Relaxed structures: Y3PSb2

In Y3PSb2, a fraction x of the Sb atoms was replaced by As. Every composition used one cell of 12 atoms with 4 of these sites, and the atoms and the lattice relaxed.

Y3PSb2 (C2/m), relaxed in r2SCAN:
{"group": "C2/m", "cell": {"a": 7.346, "b": 4.244, "c": 10.545, "beta": 90.01}, "sites": [["P", "2c", 0, 0, 0.5], ["Sb", "4i", 0.1666, 0.5, 0.175], ["Y", "2a", 0, 0, 0], ["Y", "4i", 0.1667, 0.5, 0.6474]]}

Y3PSb2 (C2/m), relaxed in PBEsol:
{"group": "C2/m", "cell": {"a": 7.217, "b": 4.172, "c": 10.442, "beta": 90.02}, "sites": [["P", "2c", 0, 0, 0.5], ["Sb", "4i", 0.1667, 0.5, 0.1754], ["Y", "2a", 0, 0, 0], ["Y", "4i", 0.1667, 0.5, 0.6457]]}

Y3PSb2 (C2/m), relaxed in HSE06:
{"group": "C2/m", "cell": {"a": 7.322, "b": 4.23, "c": 10.519, "beta": 90.01}, "sites": [["P", "2c", 0, 0, 0.5], ["Sb", "4i", 0.1666, 0.5, 0.175], ["Y", "2a", 0, 0, 0], ["Y", "4i", 0.1667, 0.5, 0.6475]]}

Y6P2Sb3As (Cm), relaxed in PBEsol:
{"group": "Cm", "cell": {"a": 21.79, "b": 4.131, "c": 7.175, "beta": 109.14}, "sites": [["As", "2a", 0.4122, 0, 0.7453], ["P", "2a", 0.2503, 0.5, 0.7488], ["P", "2a", 0.2531, 0, 0.2545], ["Sb", "2a", 0.0839, 0.5, 0.2497], ["Sb", "2a", 0.0882, 0, 0.756], ["Sb", "2a", 0.4123, 0.5, 0.2458], ["Y", "2a", 0.1765, 0, 0.505], ["Y", "2a", 0.1787, 0.5, 0.0172], ["Y", "2a", 0.3256, 0, 0.982], ["Y", "2a", 0.3283, 0.5, 0.5045], ["Y", "2a", 0.4938, 0.5, 0.9832], ["Y", "2a", 0.4973, 0, 0.5081]]}

Y6P2Sb3As (Cm), relaxed in HSE06:
{"group": "Cm", "cell": {"a": 21.986, "b": 4.187, "c": 7.272, "beta": 109.25}, "sites": [["As", "2a", 0.4124, 0, 0.7455], ["P", "2a", 0.2505, 0.5, 0.7488], ["P", "2a", 0.2527, 0, 0.2543], ["Sb", "2a", 0.084, 0.5, 0.2497], ["Sb", "2a", 0.0879, 0, 0.7559], ["Sb", "2a", 0.4125, 0.5, 0.246], ["Y", "2a", 0.1755, 0, 0.504], ["Y", "2a", 0.1777, 0.5, 0.0163], ["Y", "2a", 0.3261, 0, 0.9829], ["Y", "2a", 0.3287, 0.5, 0.5044], ["Y", "2a", 0.4944, 0.5, 0.9844], ["Y", "2a", 0.4977, 0, 0.5078]]}

Y3PSbAs (C2/m), relaxed in PBEsol:
{"group": "C2/m", "cell": {"a": 21.432, "b": 4.1, "c": 7.147, "beta": 109.35}, "sites": [["As", "4i", 0.0845, 0.5, 0.2501], ["P", "4i", 0.2471, 0.5, 0.7443], ["Sb", "4i", 0.0884, 0, 0.7559], ["Y", "2a", 0, 0, 0], ["Y", "2d", 0, 0.5, 0.5], ["Y", "4i", 0.1707, 0, 0.4893], ["Y", "4i", 0.1759, 0.5, 0.0244]]}

Y3PSbAs (C2/m), relaxed in HSE06:
{"group": "C2/m", "cell": {"a": 21.669, "b": 4.152, "c": 7.23, "beta": 109.41}, "sites": [["As", "4i", 0.0846, 0.5, 0.2501], ["P", "4i", 0.2476, 0.5, 0.7445], ["Sb", "4i", 0.0881, 0, 0.7557], ["Y", "2a", 0, 0, 0], ["Y", "2d", 0, 0.5, 0.5], ["Y", "4i", 0.1703, 0, 0.4895], ["Y", "4i", 0.1753, 0.5, 0.0233]]}

Y6P2SbAs3 (Cm), relaxed in PBEsol:
{"group": "Cm", "cell": {"a": 21.214, "b": 4.061, "c": 7.056, "beta": 109.35}, "sites": [["As", "2a", 0.0845, 0.5, 0.2512], ["As", "2a", 0.4122, 0.5, 0.2442], ["As", "2a", 0.4156, 0, 0.75], ["P", "2a", 0.2501, 0.5, 0.7489], ["P", "2a", 0.2531, 0, 0.2545], ["Sb", "2a", 0.0845, 0, 0.7511], ["Y", "2a", 0.1719, 0, 0.4957], ["Y", "2a", 0.1751, 0.5, 0.0184], ["Y", "2a", 0.3295, 0, 0.9913], ["Y", "2a", 0.3316, 0.5, 0.5029], ["Y", "2a", 0.4943, 0, 0.4844], ["Y", "2a", 0.4977, 0.5, 0.0073]]}

Y6P2SbAs3 (Cm), relaxed in HSE06:
{"group": "Cm", "cell": {"a": 21.444, "b": 4.111, "c": 7.139, "beta": 109.39}, "sites": [["As", "2a", 0.0845, 0.5, 0.2512], ["As", "2a", 0.4124, 0.5, 0.2444], ["As", "2a", 0.4155, 0, 0.75], ["P", "2a", 0.2503, 0.5, 0.7489], ["P", "2a", 0.2528, 0, 0.2543], ["Sb", "2a", 0.0845, 0, 0.7511], ["Y", "2a", 0.1714, 0, 0.4958], ["Y", "2a", 0.1745, 0.5, 0.0173], ["Y", "2a", 0.3297, 0, 0.9915], ["Y", "2a", 0.3317, 0.5, 0.5031], ["Y", "2a", 0.4947, 0, 0.4853], ["Y", "2a", 0.498, 0.5, 0.0071]]}

Y3PAs2 (C2/m), relaxed in r2SCAN:
{"group": "C2/m", "cell": {"a": 7.073, "b": 4.085, "c": 10.008, "beta": 90.0}, "sites": [["As", "4i", 0.1667, 0.5, 0.1689], ["P", "2c", 0, 0, 0.5], ["Y", "2a", 0, 0, 0], ["Y", "4i", 0.1667, 0.5, 0.6615]]}

Y3PAs2 (C2/m), relaxed in PBEsol:
{"group": "C2/m", "cell": {"a": 6.976, "b": 4.031, "c": 9.879, "beta": 90.01}, "sites": [["As", "4i", 0.1667, 0.5, 0.169], ["P", "2c", 0, 0, 0.5], ["Y", "2a", 0, 0, 0], ["Y", "4i", 0.1667, 0.5, 0.6609]]}

Y3PAs2 (C2/m), relaxed in HSE06:
{"group": "C2/m", "cell": {"a": 7.057, "b": 4.076, "c": 9.99, "beta": 90.0}, "sites": [["As", "4i", 0.1667, 0.5, 0.169], ["P", "2c", 0, 0, 0.5], ["Y", "2a", 0, 0, 0], ["Y", "4i", 0.1667, 0.5, 0.6613]]}
